Monoclinic NbWAsP3 from first principles

The starting structure is that of NbP2 (C2/m), with 1/4 of the P replaced by As and 1/2 of the Nb replaced by W in one ordered arrangement.

GPAW relaxed the cell in PBEsol, with GPAW's PBE PAW data sets, plane waves to 500 eV, Gaussian smearing of 0.1 eV. A copy was also relaxed with the machine-learned potential PET-OMAD-S.

Computing times, on virtual CPUs of a shared server
Method | k-points | One run
PBEsol (GPAW) | 12×12×5 | 2.2 min on 6 CPUs
r2SCAN+rVV10 (VASP) | 12×12×5 | not given
PET-OMAD-S | n/a | under 1 s on 1 CPU
One run is the wall time to compute the 6-atom cell from scratch, at fixed geometry with those k-points, plus any analysis of its bands, orbitals and charges, which differs between methods.

The density of states is a broadened average over interpolated bands, and can be 20% or more from the value at the Fermi level itself. The formation energy's elemental references include orthorhombic P.

The crystal is monoclinic (Cm). Its primitive cell in extended XYZ format, in Å:
6
Lattice="4.3961 -1.6108 -0.0199 4.3961 1.6108 -0.0199 -3.6715 0 6.5944" pbc="T T T"
P 1.947 0 5.858
P -0.706 0 3.493
P 5.855 0 3.127
As 3.129 0 0.658
Nb 0.655 0 1.344
W 4.482 0 5.185

Property | PBEsol | PET-OMAD-S
Formation energy (eV/atom) | −0.553 | −0.556
Volume per atom (Å³) | 15.53 | 15.56
Bulk modulus (GPa) | n/a | 162
Density of states at E_F (states/eV per atom) | 0.40 | n/a
Shear modulus (GPa) | n/a | 99
Debye temperature from elasticity (K) | n/a | 468
Highest phonon at Γ (cm⁻¹) | n/a | 415

It has no band gap in PBEsol, and the states at the Fermi level are mainly W d and Nb d.

At 0 K, local-orbital PBEsol in the program CP2K finds no imaginary vibration at the zone centre.